Relaxed structures: LuGa2Al2

Biaxial strain was applied to LuGa2Al2 in the (001) plane. Positive strain is tensile. The atoms and the rest of the lattice relaxed, so that the only stress is the imposed one.

LuGa2Al2 (I4/mmm), -1% biaxial strain in the (001) plane, relaxed in r2SCAN (VASP) (doubtful):
{"group": "I4/mmm", "cell": {"a": 4.018, "c": 11.216}, "sites": [["Al", "4d", 0, 0.5, 0.25], ["Ga", "4e", 0, 0, 0.3927], ["Lu", "2a", 0, 0, 0]]}

LuGa2Al2 (I4/mmm), -1% biaxial strain in the (001) plane, relaxed in PBEsol (VASP):
{"group": "I4/mmm", "cell": {"a": 3.993, "c": 11.285}, "sites": [["Al", "4d", 0, 0.5, 0.25], ["Ga", "4e", 0, 0, 0.3936], ["Lu", "2a", 0, 0, 0]]}

LuGa2Al2 (I4/mmm), -1% biaxial strain in the (001) plane, relaxed in r2SCAN-L (VASP):
{"group": "I4/mmm", "cell": {"a": 4.01, "c": 11.23}, "sites": [["Al", "4d", 0, 0.5, 0.25], ["Ga", "4e", 0, 0, 0.3925], ["Lu", "2a", 0, 0, 0]]}

LuGa2Al2 (I4/mmm), +1% biaxial strain in the (001) plane, relaxed in r2SCAN (VASP) (doubtful):
{"group": "I4/mmm", "cell": {"a": 4.099, "c": 11.03}, "sites": [["Al", "4d", 0, 0.5, 0.25], ["Ga", "4e", 0, 0, 0.391], ["Lu", "2a", 0, 0, 0]]}

LuGa2Al2 (I4/mmm), +1% biaxial strain in the (001) plane, relaxed in PBEsol (VASP):
{"group": "I4/mmm", "cell": {"a": 4.073, "c": 11.088}, "sites": [["Al", "4d", 0, 0.5, 0.25], ["Ga", "4e", 0, 0, 0.392], ["Lu", "2a", 0, 0, 0]]}

LuGa2Al2 (I4/mmm), +1% biaxial strain in the (001) plane, relaxed in r2SCAN-L (VASP):
{"group": "I4/mmm", "cell": {"a": 4.091, "c": 11.032}, "sites": [["Al", "4d", 0, 0.5, 0.25], ["Ga", "4e", 0, 0, 0.3908], ["Lu", "2a", 0, 0, 0]]}

LuGa2Al2 (I4/mmm), +2% biaxial strain in the (001) plane, relaxed in r2SCAN (VASP) (doubtful):
{"group": "I4/mmm", "cell": {"a": 4.139, "c": 10.925}, "sites": [["Al", "4d", 0, 0.5, 0.25], ["Ga", "4e", 0, 0, 0.39], ["Lu", "2a", 0, 0, 0]]}

LuGa2Al2 (I4/mmm), +2% biaxial strain in the (001) plane, relaxed in PBEsol (VASP):
{"group": "I4/mmm", "cell": {"a": 4.114, "c": 10.999}, "sites": [["Al", "4d", 0, 0.5, 0.25], ["Ga", "4e", 0, 0, 0.3912], ["Lu", "2a", 0, 0, 0]]}

LuGa2Al2 (I4/mmm), +2% biaxial strain in the (001) plane, relaxed in r2SCAN-L (VASP):
{"group": "I4/mmm", "cell": {"a": 4.131, "c": 10.925}, "sites": [["Al", "4d", 0, 0.5, 0.25], ["Ga", "4e", 0, 0, 0.3898], ["Lu", "2a", 0, 0, 0]]}

LuGa2Al2 (I4/mmm), +2% biaxial strain in the (001) plane, other dimensions held, relaxed in r2SCAN (VASP) (doubtful):
{"group": "I4/mmm", "cell": {"a": 4.139, "c": 11.125}, "sites": [["Al", "4d", 0, 0.5, 0.25], ["Ga", "4e", 0, 0, 0.3908], ["Lu", "2a", 0, 0, 0]]}

LuGa2Al2 (I4/mmm), +2% biaxial strain in the (001) plane, other dimensions held, relaxed in PBEsol (VASP):
{"group": "I4/mmm", "cell": {"a": 4.114, "c": 11.183}, "sites": [["Al", "4d", 0, 0.5, 0.25], ["Ga", "4e", 0, 0, 0.3918], ["Lu", "2a", 0, 0, 0]]}

LuGa2Al2 (I4/mmm), +2% biaxial strain in the (001) plane, other dimensions held, relaxed in r2SCAN-L (VASP):
{"group": "I4/mmm", "cell": {"a": 4.131, "c": 11.128}, "sites": [["Al", "4d", 0, 0.5, 0.25], ["Ga", "4e", 0, 0, 0.3907], ["Lu", "2a", 0, 0, 0]]}
